Crystal record: V4N2AsSb (P-6m2)

V4N2AsSb was built from Ti4N2AsSb (P-6m2) by replacing Ti by V.

Our DFT code relaxed the cell in r2SCAN, with our DFT code's soft PAW datasets, plane waves to 500 eV, Gaussian smearing of 0.1 eV. A copy was also relaxed with PBEsol (our DFT code).

Computing times, on virtual CPUs of a shared Intel Xeon server
Method | k-points | One run
r2SCAN (our DFT code) | 13×13×3 | 59 s on 1 CPU
PBEsol (our DFT code) | 13×13×3 | 34 s on 1 CPU
LAK (VASP) | 13×13×3 | not given
mBEEF (VASP) | 13×13×3 | not given
HSE03 (our DFT code) | 11×11×3 | 68 s on 4 CPUs
HSE06 (our DFT code) | 11×11×3 | 69 s on 4 CPUs
PBEsol+DMFT (w2dynamics) | 18×18×4 | not given
One run is the wall time to compute the 8-atom cell from scratch, at fixed geometry with those k-points, plus any analysis of its bands, orbitals and charges, which differs between methods. DMFT's k-points and times are for primitive cells, which can have fewer atoms, and one run covers its bands and all the iterations of its loop.

The resistivity is only the part that phonons cause in a perfect, ordered crystal, by the Boltzmann equation with harmonic phonons and no thermal expansion. In tests, half of 74 compounds measured 1.1 to 2 times r2SCAN's value, or 1.2 to 2.1 times PBEsol's, in part from their defects. A quarter measured more, carbides often several times as much, and a few about a third less than was computed. With a mean free path under about 3 nm a real metal's resistivity begins to saturate. That is left out, and may be why PBEsol puts titanium's and vanadium's about 25% high. The mean over directions is the inverse of the mean conductivity, and is near a polycrystal's value.

The crystal is hexagonal (P-6m2). Its primitive cell in POSCAR format:
V4N2AsSb
1.0
3.1322 0 0
-1.5661 2.7126 0
0 0 11.7217
N V As Sb
2 4 1 1
Direct
0.6667 0.3333 0.2611
0.6667 0.3333 0.7389
0 0 0.3486
0 0 0.6514
0.3333 0.6667 0.1862
0.3333 0.6667 0.8138
0.3333 0.6667 0.5
0 0 0

Formation energy (eV/atom): r2SCAN gives −0.719, PBEsol gives −0.774
Volume per atom (Å³): r2SCAN gives 12.45, PBEsol gives 12.14
Resistivity from phonons at 300 K (mean over directions), in μΩ cm: PBEsol gives 67.9
Bulk modulus (GPa): PBEsol gives 197

It has no band gap in r2SCAN, and the states at the Fermi level are mainly V d. It has none in HSE03 or HSE06 either. The machine-learned potential SevenNet-l3i5 has no result, as it relaxes the crystal to another structure. Dynamical mean-field theory (PBEsol+DMFT in w2dynamics; U = 5.8 eV and J = 0.64 eV on V d; a static U of 2 eV on As p and 6 eV on N p and 2 eV on Sb p) describes the paramagnet at 600 K. Such results depend on U and J, and some true Mott insulators stay metals. The paramagnet is a Fermi liquid. It has a mass enhancement of 1.4 and no large unscreened d moment.

At 0 K, PBEsol finds no imaginary vibration in a supercell of 400 atoms.